Computed properties of TaMoRuGa (F-43m)

TaMoRuGa was built from TaMoRuAl (F-43m; itself made from TaRu2Al by substitution) by replacing Al by Ga.

How was it computed?
The DFT code relaxed the cell in PBEsol, with the DFT code's soft PAW datasets, plane waves to 420 eV, Gaussian smearing of 0.1 eV. A copy was also relaxed with the machine-learned potential PET-MAD-S 1.6.

Computing times, on virtual CPUs of a shared Intel Xeon (Granite Rapids) server
Method | k-points | One run
PBEsol | 11×11×11 | 42 s on 1 CPU
r2SCAN | 11×11×11 | 20 s on 1 CPU
PET-MAD-S 1.6 | n/a | under 1 s on 1 CPU
One run is the wall time to compute the 4-atom cell from scratch, at fixed geometry with those k-points, plus any analysis of its bands, orbitals and charges, which differs between methods.

The plasma energy is the unscreened one, from the bands' slopes on the Fermi surface, which was sampled on a fine grid of its own, and not on the k-mesh. It is not the plasmon's energy, which is shifted by transitions between bands. Among metals that have been measured, Drude fits to optical data mostly come within 10% of such values for simple and noble metals. They are up to about 40% lower for transition metals and their compounds, and lower still for strongly correlated ones. Spin-orbit coupling can matter with Ta: in tests on metals with 5d elements, it lowered the plasma energy by 5% typically and 17% at most. The resistivity is only the part that phonons cause in a perfect, ordered crystal, by the Boltzmann equation with harmonic phonons and no thermal expansion. In tests, half of 39 compounds measured 1.2 to 2 times PBEsol's, in part from their defects. A third measured more, carbides often several times as much, and a few somewhat less. Spin-orbit coupling is left out, and can matter with Ta: in tests with Ta, W, Re, Ir and Pt, leaving it out put the resistivity 4 to 36% low. With a mean free path under about 3 nm a real metal's resistivity begins to saturate. That is left out, and may be why PBEsol puts titanium's and vanadium's about 25% high.

Where are the atoms?
The crystal is cubic (F-43m). Its primitive cell in fractional coordinates:
a, b, c = 4.398, 4.398, 4.398 Å; α, β, γ = 60°, 60°, 60°
Ga 0.5 0.5 0.5
Mo 0.25 0.25 0.25
Ru 0.75 0.75 0.75
Ta 0 0 0

What does the calculation predict?
Method | Formation energy (eV/atom) | Volume per atom (Å³) | Resistivity from phonons at 300 K (mean over directions), in μΩ cm | Drude plasma energy (mean over directions), in eV
PBEsol | −0.169 | 15.03 | 44.8 | 4.56
PET-MAD-S 1.6 | −0.228 | 15.39 | n/a | n/a

It has no band gap in PBEsol, and the states at the Fermi level are mainly Mo d and Ru d.

What is known of its stability?
At 0 K, PBEsol finds no imaginary vibration in a supercell of 108 atoms.